Relaxed structures: Tl3VSe4

The amount of As in Tl3VSe4 was varied, by putting it in place of one Se atom in cells of 32, 16 and 8 atoms. In each cell the atoms and the lattice relaxed.

Tl3VSe4 (I-43m), relaxed in LDA (GPAW):
{"group": "I-43m", "cell": {"a": 7.52}, "sites": [["Se", "8c", 0.1733, 0.1733, 0.1733], ["Tl", "6b", 0, 0, 0.5], ["V", "2a", 0, 0, 0]]}

As substituting for Se in Tl3VSe4 (I-43m), 6.25% As, spin-polarized, relaxed in PBEsol (VASP):
{"group": "R3m", "cell": {"a": 10.713, "c": 26.837}, "sites": [["As", "3a", 0, 0, 0.1614], ["Se", "3a", 0, 0, 0.4137], ["Se", "3a", 0, 0, 0.667], ["Se", "3a", 0, 0, 0.9136], ["Se", "9b", 0.2172, 0.4345, 0.944], ["Se", "9b", 0.2178, 0.4356, 0.6936], ["Se", "9b", 0.2178, 0.4356, 0.4475], ["Se", "9b", 0.2184, 0.4368, 0.1949], ["Tl", "9b", 0.0012, 0.5006, 0.2498], ["Tl", "9b", 0.0044, 0.5022, 0.0022], ["Tl", "9b", 0.0065, 0.5033, 0.7508], ["Tl", "9b", 0.1713, 0.3427, 0.8324], ["V", "3a", 0, 0, 0.2494], ["V", "3a", 0, 0, 0.4988], ["V", "3a", 0, 0, 0.7519], ["V", "3a", 0, 0, 0.9986]]}

As substituting for Se in Tl3VSe4 (I-43m), 12.5% As, relaxed in PBEsol (VASP):
{"group": "R3m", "cell": {"a": 10.31, "c": 14.22}, "sites": [["As", "3a", 0, 0, 0.3267], ["Se", "3a", 0, 0, 0.8268], ["Se", "9b", 0.0958, 0.5479, 0.219], ["Se", "9b", 0.0977, 0.5488, 0.7166], ["Tl", "9b", 0.1718, 0.3435, 0.3423], ["Tl", "9b", 0.1784, 0.3568, 0.8434], ["V", "3a", 0, 0, 0.4934], ["V", "3a", 0, 0, 0.9894]]}

As substituting for Se in Tl3VSe4 (I-43m), 25% As, relaxed in PBEsol (VASP):
{"group": "R3m", "cell": {"a": 9.945, "c": 7.381}, "sites": [["As", "3a", 0, 0, 0.3559], ["Se", "9b", 0.0918, 0.5459, 0.5692], ["Tl", "9b", 0.1814, 0.3628, 0.3029], ["V", "3a", 0, 0, 0.0278]]}

As substituting for Se in Tl3VSe4 (I-43m), 25% As, relaxed in LDA (GPAW):
{"group": "R3m", "cell": {"a": 9.748, "c": 7.266}, "sites": [["As", "3a", 0, 0, 0.3636], ["Se", "9b", 0.0905, 0.5452, 0.5676], ["Tl", "9b", 0.1818, 0.3636, 0.3007], ["V", "3a", 0, 0, 0.0317]]}

As substituting for Se in Tl3VSe4 (I-43m), 25% As, relaxed in r2SCAN (VASP):
{"group": "R3m", "cell": {"a": 10.343, "c": 7.392}, "sites": [["As", "3a", 0, 0, 0.3428], ["Se", "9b", 0.0974, 0.5487, 0.569], ["Tl", "9b", 0.1767, 0.3534, 0.3108], ["V", "3a", 0, 0, 0.0178]]}
